Relaxed structures: AgFeRh4Al2

In AgFeRh4Al2, a fraction x of the Al atoms was replaced by Ga. Every composition used one cell of 16 atoms with 4 of these sites, and the atoms and the lattice relaxed.

AgFeRh4Al2 (P4/mmm), spin-polarized, relaxed in PBEsol:
{"group": "P4/mmm", "cell": {"a": 4.205, "c": 6.184}, "sites": [["Ag", "1a", 0, 0, 0], ["Al", "1b", 0, 0, 0.5], ["Al", "1c", 0.5, 0.5, 0], ["Fe", "1d", 0.5, 0.5, 0.5], ["Rh", "4i", 0, 0.5, 0.2652]]}

AgFeRh4Ga2 (P4/mmm), spin-polarized, relaxed in PBEsol:
{"group": "P4/mmm", "cell": {"a": 4.213, "c": 6.192}, "sites": [["Ag", "1a", 0, 0, 0], ["Fe", "1d", 0.5, 0.5, 0.5], ["Ga", "1b", 0, 0, 0.5], ["Ga", "1c", 0.5, 0.5, 0], ["Rh", "4i", 0, 0.5, 0.2647]]}
